Relaxed structures: Pt4GeSi3

Biaxial strain was applied to Pt4GeSi3 in the (010) plane. Positive strain is tensile. Indices refer to the conventional cell of the ordered crystal (Pmn21). The atoms and the rest of the lattice relaxed, so that the only stress is the imposed one.

Pt4GeSi3 (Pmn21), +1.2% biaxial strain in the (010) plane, relaxed in PBEsol (VASP):
{"group": "Pmn2_1", "cell": {"a": 7.352, "b": 5.884, "c": 5.697}, "sites": [["Ge", "2a", 0, 0.3374, 0.6794], ["Pt", "2a", 0, 0.0462, 0.9995], ["Pt", "2a", 0, 0.938, 0.4913], ["Pt", "4b", 0.2455, 0.4377, 0.0052], ["Si", "2a", 0, 0.66, 0.1791], ["Si", "4b", 0.2491, 0.8368, 0.8202]]}

Pt4GeSi3 (Pmn21), +2.4% biaxial strain in the (010) plane, relaxed in PBEsol (VASP):
{"group": "Pmn2_1", "cell": {"a": 7.439, "b": 5.816, "c": 5.765}, "sites": [["Ge", "2a", 0, 0.3402, 0.6796], ["Pt", "2a", 0, 0.0458, 0.9967], ["Pt", "2a", 0, 0.9387, 0.4878], ["Pt", "4b", 0.2451, 0.437, 0.0074], ["Si", "2a", 0, 0.6582, 0.1781], ["Si", "4b", 0.2491, 0.8382, 0.8215]]}

Pt4GeSi3 (Pmn21), +3.6% biaxial strain in the (010) plane, relaxed in PBEsol (VASP):
{"group": "Pmn2_1", "cell": {"a": 7.527, "b": 5.748, "c": 5.832}, "sites": [["Ge", "2a", 0, 0.3429, 0.6793], ["Pt", "2a", 0, 0.0456, 0.9932], ["Pt", "2a", 0, 0.9392, 0.4836], ["Pt", "4b", 0.2446, 0.436, 0.0103], ["Si", "2a", 0, 0.6567, 0.1764], ["Si", "4b", 0.2492, 0.8392, 0.8235]]}

Pt4GeSi3 (Pmn21), +3.6% biaxial strain in the (010) plane, other dimensions held, relaxed in PBEsol (VASP):
{"group": "Pmn2_1", "cell": {"a": 7.527, "b": 5.956, "c": 5.832}, "sites": [["Ge", "2a", 0, 0.3391, 0.6819], ["Pt", "2a", 0, 0.0423, 0.9896], ["Pt", "2a", 0, 0.9403, 0.4804], ["Pt", "4b", 0.2442, 0.4378, 0.0146], ["Si", "2a", 0, 0.6603, 0.1784], ["Si", "4b", 0.2495, 0.8367, 0.8202]]}
